Relaxed structures: MgCu2SiS4

In MgCu2SiS4, one Mg atom in 4 was replaced by Mo or Te. All runs used one cell of 32 atoms, in which the atoms and the lattice relaxed.

MgCu2SiS4 (Pmn21), relaxed in GAM (VASP):
{"group": "Pmn2_1", "cell": {"a": 7.601, "b": 6.577, "c": 6.263}, "sites": [["Cu", "4b", 0.2487, 0.8262, 0.0001], ["Mg", "2a", 0, 0.6521, 0.4909], ["S", "2a", 0, 0.3133, 0.332], ["S", "2a", 0, 0.6316, 0.8856], ["S", "4b", 0.2269, 0.1697, 0.8759], ["Si", "2a", 0, 0.3247, 0.9925]]}

Mo substituting for Mg in MgCu2SiS4 (Pmn21), 1 in 4, spin-polarized, relaxed in HSE06 (our DFT code):
32
Lattice="0 6.3994 6.1149 0 -6.4442 6.1606 7.6592 0.0224 -6.1377" pbc="T T T"
Cu 5.761 1.153 -3.047
S 5.625 -1.064 -2.27
Cu 5.814 -1.191 0.047
Cu 1.879 -1.144 -0.045
Mg 3.823 2.186 0.047
S 5.931 1.062 0.748
S 5.92 -5.371 0.802
S 1.74 1.051 0.78
S 3.805 -1.977 0.97
Mg 0 -2.233 3.108
Si 3.746 -2.113 3.098
Cu 1.899 1.131 3.091
Cu 5.765 1.098 3.065
Si 3.913 4.309 3.075
S 3.806 -4.146 3.742
S 3.854 2.276 3.719
S 5.482 -1.098 3.825
S 2.177 5.324 3.802
S 2.034 -1.086 3.868
S 0 2.117 3.966
Cu 5.78 -1.166 6.093
Si 0 2.047 6.124
Cu 1.846 -1.213 6.185
Mg 3.836 2.163 6.185
Si 0 -4.353 6.264
S 0 4.091 6.755
S 1.728 1.039 6.886
S 0 -2.332 7.029
S 3.854 -2 7.108
Cu 1.894 1.075 9.202
Mo 0 -2.037 9.457
S 0 1.954 10.23

Mo substituting for Mg in MgCu2SiS4 (Pmn21), 1 in 4, spin-polarized, relaxed in PBEsol (our DFT code):
32
Lattice="0 6.2766 6.0383 0 -6.343 6.107 7.5722 0.0332 -6.0726" pbc="T T T"
Cu 5.706 1.132 -3.015
S 5.579 -0.999 -2.198
Cu 1.847 -1.135 -0.065
Mg 3.775 2.138 0.035
Cu 5.758 -1.182 0.055
S 5.845 -5.32 0.831
S 1.728 0.99 0.796
S 5.847 1.003 0.774
S 3.762 -1.898 0.928
Cu 5.697 1.075 3.033
Si 3.869 4.244 3.032
Mg 0 -2.194 3.07
Si 3.703 -2.065 3.066
Cu 1.866 1.099 3.058
S 3.798 2.187 3.646
S 3.774 -4.123 3.681
S 5.458 -1.052 3.799
S 2.114 5.257 3.765
S 1.994 -1.032 3.874
S 0 2.078 3.859
Cu 5.725 -1.168 6.007
Si 0 1.971 6.046
Cu 1.814 -1.215 6.127
Mg 3.797 2.104 6.108
Si 0 -4.286 6.212
S 0 4.035 6.65
S 1.725 0.969 6.847
S 0 -2.249 7.002
S 3.81 -1.931 7
Cu 1.875 1.042 9.106
Mo 0 -2.007 9.376
S 0 1.865 10.092

Mo substituting for Mg in MgCu2SiS4 (Pmn21), 1 in 4, spin-polarized, relaxed in r2SCAN (our DFT code):
32
Lattice="0 6.3349 6.0846 0 -6.391 6.1424 7.622 0.0281 -6.1135" pbc="T T T"
Cu 5.739 1.141 -3.034
S 5.606 -1.03 -2.238
Cu 1.864 -1.134 -0.054
Cu 5.787 -1.179 0.045
Mg 3.802 2.156 0.038
S 5.888 -5.338 0.821
S 1.734 1.025 0.792
S 5.894 1.034 0.766
S 3.787 -1.94 0.953
Mg 0 -2.206 3.098
Si 3.727 -2.088 3.087
Cu 1.883 1.113 3.079
Cu 5.738 1.072 3.051
Si 3.895 4.275 3.058
S 3.79 -4.134 3.717
S 3.832 2.229 3.688
S 5.466 -1.073 3.827
S 2.156 5.29 3.798
S 2.016 -1.058 3.876
S 0 2.082 3.926
Cu 5.758 -1.162 6.059
Si 0 2.011 6.099
Si 0 -4.319 6.238
Cu 1.835 -1.207 6.159
Mg 3.82 2.128 6.152
S 0 4.066 6.72
S 1.728 1.006 6.88
S 0 -2.284 6.999
S 3.835 -1.968 7.066
Cu 1.884 1.044 9.165
Mo 0 -2.023 9.418
S 0 1.908 10.169

Mo substituting for Mg in MgCu2SiS4 (Pmn21), 1 in 4, spin-polarized, relaxed in GAM (VASP):
32
Lattice="0 6.5264 6.2019 0 -6.5554 6.2309 7.6856 0.0145 -6.2164" pbc="T T T"
Cu 5.799 1.155 -3.088
S 5.629 -1.112 -2.321
Cu 5.838 -1.188 0.036
Cu 1.898 -1.148 -0.045
Mg 3.836 2.252 0.048
S 5.957 1.116 0.742
S 5.949 -5.436 0.785
S 1.737 1.105 0.77
S 3.822 -2.049 1.023
Si 3.772 -2.156 3.146
Cu 1.887 1.141 3.128
Cu 5.771 1.095 3.105
Si 3.914 4.385 3.131
Mg 0 -2.278 3.159
S 3.819 -4.176 3.807
S 3.867 2.365 3.793
S 2.16 5.387 3.842
S 5.525 -1.154 3.857
S 2.057 -1.127 3.895
S 0 2.189 4.056
Cu 5.787 -1.163 6.171
Si 0 2.12 6.224
Si 0 -4.423 6.315
Cu 1.848 -1.202 6.253
Mg 3.85 2.237 6.265
S 0 4.143 6.888
S 1.728 1.102 6.958
S 0 -2.404 7.094
S 3.864 -2.064 7.24
Cu 1.915 1.08 9.322
Mo 0 -2.121 9.519
S 0 2.037 10.382

Mo substituting for Mg in MgCu2SiS4 (Pmn21), 1 in 4, spin-polarized, relaxed in r2SCAN+D3(BJ)-ATM (our DFT code):
32
Lattice="0 6.3006 6.0586 0 -6.3596 6.1195 7.5934 0.0295 -6.089" pbc="T T T"
Cu 5.717 1.135 -3.022
S 5.591 -1.024 -2.227
Cu 1.858 -1.13 -0.054
Cu 5.765 -1.178 0.045
Mg 3.788 2.14 0.038
S 5.864 -5.312 0.821
S 1.73 1.018 0.791
S 5.869 1.026 0.763
S 3.773 -1.929 0.945
Cu 5.716 1.07 3.037
Si 3.883 4.252 3.044
Mg 0 -2.198 3.082
Si 3.71 -2.078 3.074
Cu 1.876 1.106 3.067
S 3.778 -4.119 3.704
S 3.816 2.211 3.674
S 5.44 -1.062 3.814
S 2.153 5.268 3.784
S 2.003 -1.054 3.862
S 0 2.072 3.905
Cu 5.736 -1.159 6.035
Cu 1.828 -1.207 6.134
Si 0 1.996 6.072
Mg 3.806 2.111 6.127
Si 0 -4.296 6.217
S 0 4.047 6.689
S 1.725 0.997 6.852
S 0 -2.268 6.978
S 3.82 -1.959 7.034
Cu 1.877 1.04 9.126
Mo 0 -2.004 9.39
S 0 1.892 10.126

Te substituting for Mg in MgCu2SiS4 (Pmn21), 1 in 4, relaxed in HSE06 (our DFT code):
32
Lattice="0 6.4007 6.2548 0 -6.3597 6.2124 7.8264 -0.0205 -6.2336" pbc="T T T"
Cu 5.901 1.243 -3.141
S 5.754 -1.026 -2.429
Cu 5.826 -1.155 -0.057
Mg 3.888 2.154 0.031
Cu 1.911 -1.159 0.194
S 6.055 1.04 0.73
S 6.082 -5.288 0.752
S 1.744 1.092 0.774
S 3.932 -1.983 0.979
Cu 5.788 1.04 3.04
Si 3.781 -2.062 3.107
Cu 1.925 1.263 3.093
Si 4.045 4.318 3.129
Mg 0 -2.347 3.571
S 3.874 -4.097 3.757
S 2.072 -1.006 3.805
S 3.952 2.284 3.778
S 5.351 -1.018 4.06
S 2.475 5.362 4.081
S 0 2.232 4.174
Si 0 -4.38 6.095
Cu 2 -1.134 6.176
S 0 -2.299 6.286
Mg 3.938 2.174 6.264
Cu 5.916 -1.139 6.428
Si 0 2.138 6.405
S 1.771 1.061 6.964
S 3.894 -1.963 7.212
S 0 4.093 7.192
Cu 2.038 1.061 9.274
Te 0 -1.715 9.888
S 0 1.63 10.233

Te substituting for Mg in MgCu2SiS4 (Pmn21), 1 in 4, relaxed in PBEsol (our DFT code):
32
Lattice="0 6.2757 6.1668 0 -6.245 6.1347 7.7576 -0.0154 -6.1508" pbc="T T T"
Cu 5.879 1.241 -3.074
S 5.713 -0.957 -2.364
Cu 5.782 -1.134 -0.072
Mg 3.859 2.084 0.025
Cu 1.91 -1.152 0.172
S 6.019 -5.227 0.793
S 1.739 1.034 0.809
S 5.996 0.981 0.754
S 3.91 -1.912 0.929
Cu 5.754 1 3.008
Si 3.747 -2.016 3.063
Cu 1.879 1.256 3.077
Si 4.011 4.245 3.079
Mg 0 -2.289 3.491
S 3.841 -4.071 3.678
S 3.917 2.19 3.694
S 2.044 -0.941 3.786
S 5.303 -0.974 4.057
S 0 2.139 4.053
S 2.454 5.286 4.073
Si 0 -4.31 6.044
Cu 1.976 -1.119 6.079
S 0 -2.223 6.242
Mg 3.899 2.099 6.176
Cu 5.847 -1.136 6.323
Si 0 2.083 6.292
S 1.762 0.996 6.904
S 0 4.068 7.049
S 3.848 -1.896 7.08
Cu 2.004 1.015 9.158
Te 0 -1.621 9.714
S 0 1.57 10.081

Te substituting for Mg in MgCu2SiS4 (Pmn21), 1 in 4, relaxed in r2SCAN (our DFT code):
32
Lattice="0 6.3433 6.2161 0 -6.3114 6.1828 7.793 -0.016 -6.1995" pbc="T T T"
Cu 5.901 1.236 -3.11
S 5.731 -0.99 -2.395
Cu 5.804 -1.137 -0.06
Mg 3.874 2.118 0.028
Cu 1.915 -1.151 0.175
S 6.053 -5.26 0.775
S 6.024 1.012 0.753
S 1.74 1.067 0.792
S 3.922 -1.952 0.957
Cu 5.773 1.014 3.035
Si 3.765 -2.04 3.089
Cu 1.892 1.252 3.089
Si 4.028 4.287 3.106
Mg 0 -2.305 3.53
S 3.86 -4.086 3.725
S 3.933 2.241 3.741
S 2.062 -0.974 3.804
S 5.328 -0.996 4.059
S 0 2.15 4.12
S 2.465 5.331 4.076
Si 0 -4.341 6.077
Cu 1.989 -1.121 6.14
Mg 3.919 2.134 6.227
S 0 -2.257 6.265
Cu 5.878 -1.135 6.375
Si 0 2.105 6.361
S 1.769 1.028 6.952
S 0 4.082 7.121
S 3.871 -1.936 7.156
Cu 2.02 1.03 9.235
Te 0 -1.706 9.791
S 0 1.622 10.167

Te substituting for Mg in MgCu2SiS4 (Pmn21), 1 in 4, relaxed in GAM (VASP):
32
Lattice="0 6.5355 6.3949 0 -6.474 6.3314 7.8601 -0.0308 -6.3631" pbc="T T T"
Cu 5.807 1.17 -3.29
S 5.756 -1.093 -2.5
Cu 5.866 -1.142 0.022
Mg 3.917 2.237 0.001
Cu 1.897 -1.132 0.297
S 6.112 -5.343 0.706
S 1.748 1.162 0.738
S 6.082 1.1 0.753
S 3.933 -2.052 1.022
Cu 5.818 1.052 3.121
Cu 2.053 1.2 3.074
Si 3.808 -2.103 3.153
Si 4.052 4.402 3.185
Mg 0 -2.37 3.641
S 3.893 -4.124 3.835
S 2.104 -1.062 3.863
S 3.967 2.381 3.867
S 5.377 -1.055 4.068
S 2.483 5.45 4.1
S 0 2.254 4.352
Si 0 -4.411 6.19
S 0 -2.336 6.378
Cu 1.994 -1.112 6.385
Mg 3.943 2.268 6.364
Si 0 2.19 6.566
Cu 5.963 -1.101 6.66
S 1.778 1.13 7.116
S 3.927 -2.022 7.385
S 0 4.135 7.359
Cu 2.042 1.082 9.484
Te 0 -1.89 10.088
S 0 1.757 10.479

Te substituting for Mg in MgCu2SiS4 (Pmn21), 1 in 4, relaxed in r2SCAN+D3(BJ)-ATM (our DFT code):
32
Lattice="0 6.3111 6.1853 0 -6.278 6.1508 7.7646 -0.0165 -6.168" pbc="T T T"
Cu 5.882 1.239 -3.091
S 5.716 -0.981 -2.384
Cu 5.783 -1.135 -0.062
Mg 3.86 2.099 0.03
Cu 1.907 -1.151 0.173
S 6.001 1.004 0.746
S 6.028 -5.237 0.774
S 1.736 1.058 0.791
S 3.909 -1.944 0.947
Cu 5.752 1.01 3.017
Si 3.748 -2.03 3.073
Cu 1.883 1.255 3.077
Si 4.016 4.265 3.09
Mg 0 -2.292 3.512
S 3.845 -4.07 3.707
S 3.919 2.224 3.724
S 2.049 -0.964 3.784
S 5.306 -0.989 4.044
S 0 2.149 4.091
S 2.459 5.305 4.061
Si 0 -4.321 6.048
Cu 1.981 -1.118 6.106
S 0 -2.244 6.246
Mg 3.904 2.115 6.198
Cu 5.857 -1.134 6.341
Si 0 2.097 6.325
S 1.764 1.021 6.914
S 3.855 -1.927 7.115
S 0 4.067 7.09
Cu 2.013 1.027 9.185
Te 0 -1.675 9.736
S 0 1.612 10.112
